Relaxed structures from a DFT study of Rh on Ge's site in GeSi (F-43m)

They can include metastable forms and reference structures, such as a clean host or a free molecule. Learned potentials proposed many of the starting structures, and made any amorphous part.

A periodic cell (Ge26RhSi27, charge -1), relaxed in r2SCAN:
54
Lattice="-8.3202 0 8.3202 0 8.3202 8.3202 -8.3202 8.3202 0" pbc="T T T"
Ge -2.739 0.04 2.739
Ge -8.337 5.616 2.733
Ge -2.746 5.476 2.753
Ge -8.265 11.036 2.78
Ge -5.453 8.277 2.868
Si -4.159 4.137 4.161
Si -6.911 6.906 4.187
Si -9.694 9.712 4.181
Ge -2.855 8.281 5.463
Ge -5.583 0.04 5.578
Ge -5.567 5.476 5.576
Ge -8.309 8.301 5.559
Ge -11.079 11.1 5.564
Si -6.953 4.067 6.949
Si -9.697 6.914 6.944
Si -4.179 6.909 6.917
Si -12.464 9.71 6.948
Si -6.936 9.715 6.94
Si -9.706 12.515 6.934
Rh -8.325 0.272 8.317
Ge -8.32 5.491 8.319
Ge -13.913 5.618 8.304
Ge -2.722 5.617 8.336
Ge -11.083 8.302 8.331
Ge -5.554 8.301 8.312
Ge -8.318 11.116 8.321
Ge -13.874 11.027 8.374
Si -9.547 15.432 9.571
Si -9.688 4.069 9.69
Si -12.455 6.906 9.728
Si -6.943 6.912 9.696
Si -9.701 9.716 9.703
Si -4.174 9.716 9.689
Si -12.465 12.501 9.704
Si -6.934 12.521 9.708
Si -15.184 9.49 9.798
Ge -8.327 8.302 11.083
Ge -11.087 11.106 11.091
Ge -5.561 11.101 11.076
Ge -13.858 13.872 11.102
Si -9.722 6.909 12.459
Si -12.475 9.737 12.485
Si -6.95 9.719 12.461
Si -15.254 12.506 12.501
Si -9.705 12.516 12.456
Si -12.483 15.284 12.477
Ge -8.304 5.615 13.914
Ge -13.868 11.106 13.875
Ge -8.385 11.052 13.85
Ge -11.105 13.878 13.855
Si -9.786 9.545 15.156
Si -12.499 12.514 15.257
Si -15.398 15.434 15.405
Ge -11.099 11.046 16.578

A periodic cell (Ge26RhSi27, charge -1, atomic moments summing to 1 μB), relaxed in r2SCAN:
54
Lattice="-8.3202 0 8.3202 0 8.3202 8.3202 -8.3202 8.3202 0" pbc="T T T"
Ge -5.54 2.76 2.78
Si -6.929 6.938 4.138
Si -9.699 9.713 4.149
Si -4.161 4.168 4.158
Ge -2.784 2.758 5.537
Ge -5.547 5.557 5.545
Ge -8.316 8.314 5.537
Ge -8.318 13.867 5.564
Si -6.931 4.162 6.93
Si -9.707 6.939 6.934
Si -4.138 6.938 6.926
Si -12.493 9.711 6.942
Si -6.93 9.705 6.932
Si -9.716 12.467 6.922
Rh -8.314 0.051 8.325
Ge -8.319 5.545 8.322
Ge -11.104 8.313 8.325
Ge -5.535 8.312 8.316
Ge -13.874 11.096 8.336
Ge -8.321 11.089 8.319
Ge -11.071 13.869 8.321
Ge -5.57 13.868 8.314
Si -9.587 15.272 9.592
Si -9.71 4.162 9.711
Si -12.507 6.94 9.71
Si -6.93 6.939 9.709
Si -15.294 9.668 9.677
Si -9.709 9.705 9.71
Si -4.148 9.711 9.7
Si -12.477 12.485 9.712
Si -6.927 12.471 9.715
Ge -11.042 16.636 11.044
Ge -11.098 5.559 11.091
Ge -8.323 8.314 11.104
Ge -13.881 8.355 11.083
Ge -16.624 11.099 11.091
Ge -11.098 11.089 11.102
Ge -13.859 13.869 11.1
Ge -8.327 13.867 11.075
Si -9.714 6.937 12.499
Si -12.478 9.694 12.482
Si -6.941 9.713 12.492
Si -15.247 12.485 12.484
Si -9.707 12.483 12.481
Si -12.476 15.269 12.484
Ge -11.078 8.354 13.88
Ge -13.858 11.089 13.863
Ge -8.337 11.092 13.876
Ge -11.095 13.865 13.866
Ge -13.918 16.636 13.917
Si -9.66 9.659 15.293
Si -12.478 12.482 15.254
Si -15.374 15.271 15.366
Ge -11.082 11.089 16.625

A periodic cell (Ge26RhSi27, charge +1), relaxed in r2SCAN:
54
Lattice="-8.3202 0 8.3202 0 8.3202 8.3202 -8.3202 8.3202 0" pbc="T T T"
Ge -2.756 2.761 0.034
Ge -5.541 5.554 0.022
Ge -2.787 0.036 2.786
Ge -5.549 2.794 2.773
Ge -0.032 2.765 2.76
Ge -8.305 5.552 2.779
Ge -2.782 5.561 2.781
Si -4.159 4.171 4.16
Si -6.933 6.95 4.162
Si -9.709 9.714 4.178
Ge -5.534 0.036 5.534
Ge -2.771 2.793 5.547
Ge -5.541 5.561 5.536
Ge -0.021 5.554 5.539
Ge -8.289 2.761 5.565
Ge -11.082 5.538 5.559
Ge -8.321 8.322 5.551
Ge -5.549 11.085 5.55
Si -6.928 4.182 6.927
Si -9.701 6.937 6.937
Si -4.164 6.95 6.928
Si -12.46 9.713 6.93
Si -6.936 9.709 6.938
Si -9.7 12.482 6.938
Ge -5.559 2.765 8.284
Ge -8.32 5.547 8.322
Ge -2.779 5.554 8.296
Ge -11.088 8.319 8.318
Ge -5.549 8.321 8.321
Ge -8.321 11.092 8.321
Rh -8.315 16.57 8.325
Si -15.314 9.658 9.646
Si -9.712 4.181 9.713
Si -6.936 6.938 9.703
Si -12.477 6.952 9.71
Si -9.704 9.707 9.704
Si -4.178 9.716 9.71
Si -12.489 12.465 9.722
Si -6.94 12.483 9.702
Si -9.706 15.275 9.705
Ge -5.556 5.542 11.085
Ge -13.881 8.332 11.081
Ge -8.318 8.32 11.09
Ge -11.087 11.086 11.092
Si -9.711 6.952 12.478
Si -12.478 9.717 12.481
Si -6.931 9.715 12.463
Si -15.241 12.465 12.472
Si -9.714 12.463 12.493
Si -12.478 15.216 12.483
Ge -11.078 8.332 13.883
Si -12.47 12.463 15.244
Si -9.639 9.65 15.32
Si -15.256 15.276 15.255

A periodic cell (Ge26RhSi27, charge -3), relaxed in r2SCAN:
54
Lattice="-8.3202 0 8.3202 0 8.3202 8.3202 -8.3202 8.3202 0" pbc="T T T"
Si -4.171 4.149 4.149
Si -6.934 6.917 4.114
Si -9.698 9.707 4.121
Ge -5.561 5.537 5.547
Ge -8.324 8.297 5.52
Ge -11.119 11.045 5.529
Ge -8.312 13.86 5.586
Si -6.94 4.12 6.926
Si -9.718 6.92 6.923
Si -4.127 6.92 6.917
Si -12.527 9.701 6.946
Si -6.931 9.692 6.914
Si -9.735 12.452 6.909
Rh -8.325 0.147 8.312
Ge -8.327 5.519 8.314
Ge -11.123 8.295 8.318
Ge -5.535 8.297 8.307
Ge -8.332 11.067 8.311
Ge -11.044 13.869 8.337
Ge -5.615 13.87 8.281
Ge -13.875 11.088 8.382
Si -9.473 15.281 9.476
Si -9.716 4.12 9.699
Si -12.538 6.921 9.705
Si -6.937 6.921 9.704
Si -15.303 9.653 9.68
Si -9.73 9.691 9.71
Si -4.131 9.702 9.681
Si -12.474 12.501 9.697
Si -6.93 12.458 9.71
Ge -8.354 13.864 11.037
Ge -10.994 16.6 10.984
Ge -11.101 5.539 11.072
Ge -8.335 8.298 11.103
Ge -13.899 8.364 11.07
Ge -5.548 11.049 11.09
Ge -16.584 11.097 11.095
Ge -11.12 11.084 11.106
Ge -13.853 13.865 11.107
Si -9.728 6.916 12.506
Si -12.49 9.662 12.472
Si -6.96 9.706 12.504
Si -15.261 12.501 12.487
Si -9.711 12.494 12.461
Si -12.486 15.311 12.475
Ge -13.856 11.083 13.843
Ge -11.12 13.859 13.842
Ge -11.086 8.363 13.87
Ge -8.394 11.09 13.857
Ge -13.983 16.599 13.962
Si -9.674 9.644 15.269
Si -12.5 12.495 15.252
Si -15.506 15.278 15.466
Ge -11.097 11.082 16.563

A periodic cell (Ge26RhSi27, charge -2, atomic moments summing to 0.5 μB), relaxed in r2SCAN:
54
Lattice="-8.3202 0 8.3202 0 8.3202 8.3202 -8.3202 8.3202 0" pbc="T T T"
Ge -2.699 0.005 2.704
Ge -2.752 5.498 2.751
Ge -5.498 8.309 2.818
Si -4.155 4.136 4.156
Si -6.911 6.906 4.157
Si -9.683 9.71 4.156
Ge -8.305 8.297 5.543
Ge -5.61 0.005 5.609
Ge -5.557 5.495 5.565
Ge -11.084 11.074 5.551
Si -6.941 4.082 6.941
Si -9.696 6.912 6.935
Si -4.149 6.908 6.915
Si -6.924 9.704 6.929
Si -9.708 12.491 6.925
Si -12.481 9.706 6.95
Rh -8.318 0.239 8.312
Ge -8.315 5.496 8.318
Ge -11.091 8.294 8.325
Ge -5.537 8.296 8.308
Ge -8.316 11.093 8.318
Ge -11.029 13.913 8.341
Ge -13.86 11.055 8.383
Si -9.496 15.38 9.522
Si -9.691 4.082 9.694
Si -12.481 6.908 9.719
Si -6.931 6.912 9.698
Si -9.705 9.702 9.707
Si -4.147 9.709 9.683
Si -12.455 12.505 9.699
Si -6.924 12.495 9.708
Si -15.218 9.572 9.756
Ge -8.338 13.909 11.042
Ge -8.322 8.295 11.092
Ge -16.57 11.064 11.104
Ge -11.094 11.094 11.097
Ge -5.548 11.075 11.079
Ge -13.845 13.868 11.105
Si -9.718 6.908 12.479
Si -12.474 9.702 12.479
Si -6.947 9.711 12.479
Si -15.25 12.508 12.499
Si -9.698 12.508 12.454
Si -12.474 15.297 12.477
Ge -11.131 8.312 13.818
Ge -8.384 11.068 13.848
Ge -11.103 13.867 13.848
Ge -13.854 11.097 13.861
Ge -16.615 13.908 13.915
Si -9.741 9.598 15.193
Si -12.495 12.509 15.257
Si -15.443 15.377 15.439
Ge -11.095 11.063 16.567
Ge -13.919 13.912 16.611

A periodic cell (Ge63RhSi64, charge -2, atomic moments summing to 0.5 μB), relaxed in r2SCAN:
128
Lattice="-11.0936 0 11.0936 0 11.0936 11.0936 -11.0936 11.0936 0" pbc="T T T"
Ge -13.777 11.093 2.687
Ge -2.756 5.51 2.753
Si -9.691 9.701 4.148
Si -12.466 12.49 4.142
Si -4.158 4.154 4.157
Si -6.934 6.931 4.159
Ge -5.547 0.006 5.546
Ge -5.547 5.542 5.546
Ge -13.866 8.331 5.535
Ge -11.086 11.089 5.532
Ge -13.859 13.859 5.542
Ge -8.324 8.314 5.553
Si -6.937 4.154 6.934
Si -9.704 6.918 6.937
Si -4.16 6.931 6.933
Si -12.473 9.71 6.928
Si -6.928 9.709 6.929
Si -15.253 12.484 6.938
Si -9.709 12.48 6.929
Si -12.479 15.257 6.929
Ge -8.339 5.511 8.338
Ge -16.653 8.332 8.32
Ge -11.093 8.312 8.319
Ge -5.55 8.316 8.326
Ge -13.866 11.088 8.322
Ge -8.318 11.094 8.319
Ge -16.65 13.858 8.33
Ge -11.09 13.871 8.321
Ge -13.866 16.633 8.321
Si -9.723 4.1 9.72
Si -12.476 6.925 9.711
Si -6.939 6.919 9.702
Si -15.26 9.711 9.715
Si -9.706 9.704 9.705
Si -4.143 9.704 9.692
Si -18.05 12.487 9.723
Si -12.481 12.484 9.706
Si -6.929 12.481 9.708
Si -15.26 15.256 9.708
Si -9.709 15.271 9.709
Si -12.492 18.042 9.694
Rh -11.097 0.234 11.088
Ge -11.094 5.517 11.093
Ge -13.868 8.312 11.094
Ge -8.32 8.313 11.093
Ge -16.657 11.089 11.102
Ge -11.094 11.092 11.093
Ge -5.531 11.089 11.085
Ge -13.867 13.871 11.097
Ge -8.321 13.872 11.09
Ge -16.628 16.652 11.103
Ge -11.094 16.665 11.093
Ge -13.808 19.467 11.107
Ge -19.433 13.831 11.152
Si -12.274 20.918 12.294
Si -12.466 4.1 12.464
Si -15.25 6.918 12.482
Si -9.712 6.924 12.475
Si -18.045 9.702 12.493
Si -12.482 9.704 12.48
Si -6.928 9.711 12.471
Si -20.768 12.36 12.534
Si -15.259 12.481 12.478
Si -9.707 12.484 12.48
Si -4.136 12.487 12.462
Si -18.026 15.26 12.479
Si -12.479 15.272 12.477
Si -6.928 15.258 12.477
Si -9.696 18.044 12.49
Si -15.232 18.065 12.463
Ge -11.107 19.459 13.819
Ge -16.637 8.316 13.86
Ge -11.094 8.312 13.866
Ge -5.534 8.332 13.865
Ge -19.353 11.108 13.931
Ge -13.869 11.094 13.867
Ge -8.322 11.087 13.864
Ge -22.13 13.841 13.861
Ge -16.638 13.875 13.873
Ge -11.098 13.872 13.865
Ge -5.538 13.858 13.855
Ge -19.406 16.646 13.874
Ge -8.322 16.634 13.864
Ge -13.863 16.668 13.863
Si -12.484 6.918 15.246
Si -6.936 12.485 15.248
Si -15.246 15.271 15.245
Si -12.464 18.063 15.234
Si -15.216 20.829 15.216
Si -15.26 9.709 15.256
Si -9.715 9.711 15.258
Si -17.998 12.489 15.283
Si -12.479 12.481 15.256
Si -20.8 15.265 15.261
Si -9.71 15.259 15.257
Si -18.022 18.046 15.256
Ge -13.864 8.314 16.633
Ge -16.642 11.107 16.639
Ge -19.408 13.875 16.645
Ge -13.873 13.874 16.636
Ge -8.33 13.859 16.644
Ge -16.64 16.65 16.64
Ge -11.107 16.655 16.626
Ge -8.321 8.331 16.651
Ge -11.102 11.089 16.654
Ge -22.177 16.654 16.653
Si -12.496 9.702 18.038
Si -15.284 12.487 17.996
Si -9.723 12.489 18.045
Si -18.035 15.271 18.035
Si -12.481 15.266 18.016
Si -15.257 18.045 18.024
Si -20.816 18.062 18.045
Si -18.065 20.829 18.063
Ge -13.928 11.111 19.348
Ge -11.153 13.844 19.415
Ge -16.643 13.874 19.407
Ge -13.874 16.645 19.406
Ge -19.418 16.668 19.417
Ge -8.409 11.092 19.5
Ge -22.175 19.46 19.462
Si -12.521 12.379 20.742
Si -15.26 15.263 20.8
Si -18.048 18.065 20.816
Si -21 20.915 20.991
Ge -13.854 13.837 22.124
Ge -16.654 16.654 22.173
Ge -19.469 19.464 22.17

A periodic cell (Ge63RhSi64, atomic moments summing to 0.5 μB), relaxed in r2SCAN:
128
Lattice="-11.0936 0 11.0936 0 11.0936 11.0936 -11.0936 11.0936 0" pbc="T T T"
Ge -5.552 5.552 0
Ge -2.742 0.023 2.744
Ge -5.55 2.776 2.774
Ge -2.765 5.53 2.767
Ge -8.321 5.551 2.772
Ge -5.538 8.313 2.775
Ge -11.091 8.355 2.751
Ge -8.277 11.087 2.817
Ge -11.086 13.83 2.756
Si -4.159 4.159 4.16
Si -6.933 6.934 4.16
Si -9.696 9.704 4.168
Si -12.477 12.485 4.17
Ge -5.546 0.012 5.546
Ge -8.32 2.776 5.542
Ge -5.546 5.547 5.547
Ge -11.094 5.552 5.541
Ge -13.867 8.325 5.544
Ge -2.774 8.313 5.539
Ge -11.088 11.091 5.548
Ge -2.774 2.777 5.552
Ge 0 5.552 5.551
Ge -8.318 8.312 5.556
Si -6.933 4.159 6.933
Si -9.708 6.927 6.939
Si -4.159 6.935 6.934
Si -12.478 9.708 6.933
Si -6.933 9.71 6.934
Si -15.248 12.479 6.938
Si -9.707 12.485 6.935
Si -12.479 15.259 6.936
Ge -8.35 0.023 8.35
Ge -5.541 2.777 8.319
Ge -8.326 5.53 8.326
Ge -2.77 5.552 8.322
Ge -16.643 8.325 8.319
Ge -11.094 8.317 8.322
Ge -5.553 8.314 8.32
Ge -13.864 11.089 8.323
Ge -8.322 11.094 8.322
Ge -2.817 11.093 8.275
Ge -11.092 13.872 8.323
Si -9.716 4.136 9.712
Si -12.479 6.929 9.708
Si -6.94 6.928 9.707
Si -15.254 9.708 9.709
Si -9.707 9.706 9.708
Si -4.164 9.71 9.697
Si -18.017 12.484 9.709
Si -12.48 12.484 9.707
Si -6.936 12.485 9.707
Si -15.251 15.258 9.707
Si -9.707 15.265 9.707
Si -12.48 18.039 9.705
Rh -11.102 0.112 11.086
Ge -11.093 5.535 11.093
Ge -5.542 5.551 11.091
Ge -13.865 8.317 11.093
Ge -8.322 8.317 11.095
Ge -19.439 8.358 11.098
Ge -2.738 8.366 11.089
Ge -16.638 11.091 11.099
Ge -11.093 11.095 11.094
Ge -5.548 11.092 11.089
Ge -19.435 13.826 11.098
Ge -2.762 13.839 11.082
Ge -13.864 13.871 11.094
Ge -8.323 13.872 11.093
Ge -11.092 16.653 11.095
Si -12.38 20.896 12.401
Si -12.472 4.136 12.471
Si -15.247 6.927 12.479
Si -9.709 6.928 12.478
Si -18.02 9.706 12.49
Si -12.479 9.706 12.478
Si -6.933 9.708 12.477
Si -20.789 12.366 12.497
Si -15.252 12.485 12.48
Si -9.706 12.484 12.48
Si -4.166 12.485 12.475
Si -18.034 15.244 12.482
Si -12.48 15.265 12.479
Si -6.934 15.258 12.48
Si -15.239 18.05 12.478
Si -9.704 18.039 12.483
Ge -11.091 8.318 13.864
Ge -5.544 8.325 13.866
Ge -13.865 11.094 13.864
Ge -8.323 11.089 13.864
Ge -16.638 13.87 13.869
Ge -11.094 13.872 13.864
Ge -19.413 16.636 13.866
Ge -13.865 16.654 13.865
Si -12.478 6.928 15.246
Si -6.938 12.48 15.248
Si -20.798 15.246 15.248
Si -12.479 18.046 15.243
Si -15.239 20.804 15.238
Si -15.252 9.711 15.253
Si -9.709 9.709 15.254
Si -18.007 12.489 15.273
Si -12.48 12.486 15.25
Si -15.252 15.265 15.252
Si -9.707 15.259 15.252
Si -18.028 18.03 15.252
Ge -8.319 8.325 16.642
Ge -16.641 11.096 16.639
Ge -11.099 11.093 16.639
Ge -19.412 13.87 16.642
Ge -13.869 13.871 16.637
Ge -16.641 16.648 16.639
Si -12.49 9.708 18.022
Si -15.275 12.489 18.005
Si -9.711 12.486 18.02
Si -18.028 15.264 18.027
Si -12.483 15.253 18.026
Si -20.802 18.049 18.041
Si -15.253 18.031 18.027
Si -18.042 20.804 18.041
Ge -11.096 8.364 19.445
Ge -11.106 13.843 19.42
Ge -16.643 13.87 19.411
Ge -13.868 16.638 19.412
Ge -19.415 16.653 19.415
Si -12.502 12.398 20.771
Si -15.252 15.251 20.797
Si -18.038 18.047 20.801
Si -20.883 20.897 20.896

A periodic cell (Ge63RhSi64, charge -1), relaxed in r2SCAN:
128
Lattice="-11.0936 0 11.0936 0 11.0936 11.0936 -11.0936 11.0936 0" pbc="T T T"
Ge -11.091 8.386 2.727
Ge -2.756 5.485 2.755
Ge -8.323 5.555 2.769
Ge -5.529 8.291 2.768
Ge -8.217 11.07 2.878
Si -4.16 4.134 4.161
Si -6.928 6.923 4.165
Si -9.687 9.691 4.18
Si -12.469 12.473 4.151
Ge -5.546 5.529 5.547
Ge -13.861 8.324 5.538
Ge -2.768 8.293 5.53
Ge -11.088 11.086 5.548
Ge -5.548 11.076 5.546
Ge -13.854 13.853 5.547
Ge -8.324 8.29 5.568
Ge -11.087 16.646 5.56
Si -6.931 4.135 6.931
Si -4.163 6.923 6.929
Si -12.474 9.7 6.939
Si -6.934 9.688 6.937
Si -15.254 12.478 6.935
Si -9.704 12.477 6.934
Si -12.482 15.256 6.937
Si -9.705 6.899 6.953
Ge -2.879 11.077 8.212
Ge -8.336 5.485 8.338
Ge -2.768 5.556 8.325
Ge -16.652 8.326 8.327
Ge -11.093 8.302 8.326
Ge -5.56 8.293 8.327
Ge -13.864 11.09 8.323
Ge -8.318 11.086 8.319
Ge -16.642 13.854 8.334
Ge -11.091 13.868 8.32
Ge -8.332 16.664 8.333
Si -9.727 4.084 9.724
Si -12.477 6.907 9.709
Si -6.949 6.899 9.704
Si -15.249 9.701 9.713
Si -9.706 9.697 9.706
Si -4.17 9.695 9.69
Si -18.04 12.472 9.718
Si -12.478 12.482 9.709
Si -6.932 12.477 9.702
Si -15.251 15.256 9.704
Si -9.712 15.26 9.713
Si -12.482 18.052 9.706
Rh -11.103 0.269 11.091
Ge -11.093 5.508 11.094
Ge -13.861 8.302 11.093
Ge -8.323 8.302 11.092
Ge -19.471 8.394 11.093
Ge -2.715 8.396 11.099
Ge -16.641 11.086 11.098
Ge -11.094 11.087 11.093
Ge -5.545 11.086 11.087
Ge -19.438 13.803 11.143
Ge -13.869 13.868 11.096
Ge -8.318 13.868 11.09
Ge -16.629 16.645 11.1
Ge -5.562 16.648 11.087
Ge -11.094 16.661 11.093
Si -12.305 20.959 12.329
Si -12.462 4.083 12.459
Si -15.235 6.899 12.481
Si -9.71 6.91 12.476
Si -18.011 9.692 12.498
Si -12.481 9.696 12.481
Si -6.937 9.701 12.473
Si -15.253 12.476 12.482
Si -9.71 12.483 12.477
Si -4.146 12.473 12.466
Si -18.032 15.248 12.479
Si -12.475 15.26 12.473
Si -6.935 15.255 12.482
Si -9.704 18.048 12.482
Si -15.221 18.062 12.46
Si -20.723 12.291 12.569
Ge -13.812 22.182 13.814
Ge -11.095 8.302 13.863
Ge -5.537 8.322 13.858
Ge -13.868 11.086 13.868
Ge -8.323 11.091 13.861
Ge -22.138 13.809 13.851
Ge -16.635 13.875 13.867
Ge -11.097 13.869 13.868
Ge -5.543 13.852 13.852
Ge -19.406 16.638 13.874
Ge -13.854 16.664 13.854
Si -12.482 6.899 15.236
Si -9.712 9.701 15.247
Si -15.246 15.274 15.236
Si -9.704 15.255 15.25
Si -12.461 18.062 15.224
Si -15.231 20.807 15.229
Si -15.252 9.689 15.251
Si -17.981 12.494 15.298
Si -12.484 12.478 15.253
Si -6.934 12.478 15.251
Si -20.799 15.25 15.253
Si -18.02 18.035 15.257
Ge -8.328 8.322 16.646
Ge -11.1 11.085 16.638
Ge -5.547 11.091 16.64
Ge -19.409 13.875 16.648
Ge -13.875 13.88 16.627
Ge -8.332 13.853 16.64
Ge -16.64 16.64 16.641
Ge -11.098 16.649 16.625
Si -12.498 9.694 18.012
Si -15.301 12.496 17.976
Si -9.72 12.474 18.033
Si -18.04 15.273 18.039
Si -12.482 15.256 18.018
Si -15.261 18.04 18.021
Si -18.053 20.807 18.048
Si -20.818 18.063 18.057
Ge -11.144 13.821 19.417
Ge -16.648 13.877 19.408
Ge -13.877 16.639 19.401
Ge -11.092 8.391 19.466
Ge -8.376 11.091 19.465
Si -12.561 12.318 20.694
Si -15.254 15.253 20.799
Si -18.06 18.065 20.821
Si -20.967 20.966 20.963
Ge -13.849 13.81 22.131

A periodic cell (Ge63RhSi64, charge +1), relaxed in r2SCAN:
128
Lattice="-11.0936 0 11.0936 0 11.0936 11.0936 -11.0936 11.0936 0" pbc="T T T"
Ge -2.764 2.765 0.013
Ge -5.545 5.546 0.008
Ge -8.327 8.329 0.013
Ge -2.764 0.012 2.764
Ge -5.549 2.779 2.777
Ge -0.012 2.765 2.764
Ge -8.319 5.549 2.775
Ge -2.777 5.549 2.776
Ge -11.084 8.331 2.767
Ge -5.547 8.32 2.775
Ge -8.329 11.082 2.764
Si -4.161 4.163 4.16
Si -6.934 6.936 4.16
Si -9.708 9.707 4.163
Si -12.484 12.484 4.162
Ge -5.547 0.007 5.547
Ge -8.318 2.779 5.545
Ge -2.778 2.78 5.548
Ge -5.548 5.55 5.547
Ge -0.008 5.546 5.545
Ge -13.864 8.325 5.549
Ge -8.319 8.321 5.547
Ge -2.776 8.32 5.546
Ge -11.099 11.094 5.542
Ge -5.547 11.088 5.547
Ge -11.088 5.546 5.55
Ge -8.325 13.863 5.554
Si -6.934 4.163 6.933
Si -9.706 6.936 6.934
Si -4.161 6.936 6.933
Si -12.479 9.71 6.936
Si -6.935 9.708 6.935
Si -15.254 12.482 6.934
Si -9.715 12.475 6.935
Si -12.481 15.255 6.936
Ge -8.329 0.013 8.329
Ge -11.084 2.766 8.329
Ge -5.546 2.78 8.316
Ge -8.318 5.55 8.318
Ge -13.862 5.554 8.325
Ge -2.777 5.55 8.318
Ge -16.637 8.325 8.323
Ge -11.092 8.322 8.32
Ge -5.548 8.32 8.319
Ge -0.013 8.33 8.327
Ge -13.868 11.098 8.319
Ge -8.321 11.095 8.32
Ge -2.765 11.081 8.329
Ge -11.096 13.868 8.321
Ge -5.555 13.863 8.325
Ge -8.326 16.639 8.325
Si -9.705 4.162 9.704
Si -12.475 6.938 9.712
Si -6.934 6.935 9.707
Si -15.25 9.711 9.708
Si -9.708 9.71 9.706
Si -4.165 9.708 9.708
Si -18.025 12.485 9.703
Si -12.481 12.481 9.707
Si -6.937 12.475 9.714
Si -15.252 15.256 9.707
Si -9.712 15.253 9.712
Si -12.482 18.028 9.707
Ge -8.329 2.766 11.082
Ge -11.093 5.543 11.094
Ge -5.549 5.546 11.088
Ge -13.867 8.323 11.095
Ge -8.322 8.322 11.09
Ge -2.768 8.331 11.083
Ge -16.645 11.095 11.088
Ge -11.094 11.097 11.093
Ge -5.544 11.094 11.1
Ge -13.867 13.869 11.092
Ge -8.322 13.868 11.095
Ge -11.095 16.647 11.093
Rh -11.092 22.183 11.091
Si -20.843 12.437 12.435
Si -12.442 20.839 12.441
Si -12.482 4.164 12.482
Si -15.252 6.936 12.48
Si -9.711 6.939 12.475
Si -18.023 9.709 12.479
Si -12.48 9.711 12.479
Si -6.939 9.71 12.479
Si -15.252 12.476 12.472
Si -9.708 12.481 12.479
Si -4.163 12.483 12.484
Si -18.03 15.251 12.492
Si -12.476 15.253 12.475
Si -6.936 15.254 12.48
Si -15.254 18.029 12.489
Si -9.708 18.027 12.481
Ge -8.325 5.553 13.862
Ge -11.097 8.323 13.866
Ge -5.55 8.325 13.863
Ge -13.868 11.096 13.866
Ge -8.321 11.098 13.867
Ge -16.634 13.864 13.862
Ge -11.092 13.869 13.866
Ge -13.863 16.64 13.861
Si -9.709 9.71 15.249
Si -20.787 15.25 15.25
Si -12.481 6.936 15.252
Si -15.252 9.708 15.251
Si -18.03 12.494 15.251
Si -12.473 12.476 15.251
Si -6.934 12.482 15.254
Si -15.254 15.258 15.253
Si -9.708 15.255 15.252
Si -18.026 18.027 15.253
Si -12.49 18.028 15.254
Si -15.251 20.791 15.25
Ge -8.323 8.324 16.637
Ge -11.088 11.095 16.643
Ge -13.864 13.863 16.633
Ge -16.641 16.641 16.64
Si -12.479 9.709 18.022
Si -15.251 12.494 18.03
Si -9.704 12.484 18.025
Si -18.027 15.257 18.026
Si -12.494 15.25 18.03
Si -20.791 18.028 18.026
Si -15.255 18.026 18.026
Si -18.029 20.791 18.028
Si -12.436 12.436 20.844
Si -15.249 15.249 20.787
Si -18.026 18.028 20.79
Si -20.838 20.837 20.837
